Relaxed structures: Hf2TaNbO8

Films of Hf2TaNbO8 were cut with (010) or (100) faces. Each has the bulk's composition, and bare surfaces. Indices refer to the conventional cell of the ordered crystal (Cmm2). On the tetragonal axes of the simpler crystal in which Nb and Ta aren't told apart, (010) is of the type {110} and (100) is of the type {110}. The in-plane lattice was held at the bulk's, and all atoms relaxed.

Hf2TaNbO8 (Cmm2), relaxed in PBEsol:
{"group": "Cmm2", "cell": {"a": 6.83, "b": 6.832, "c": 6.235}, "sites": [["Hf", "2a", 0, 0, 0.5016], ["Hf", "2b", 0, 0.5, 0.2492], ["Nb", "2a", 0, 0, 0], ["O", "4d", 0.1948, 0.5, 0.5076], ["O", "4d", 0.1981, 0.5, 0.9871], ["O", "4e", 0, 0.1983, 0.2473], ["O", "4e", 0, 0.204, 0.7564], ["Ta", "2b", 0, 0.5, 0.7524]]}
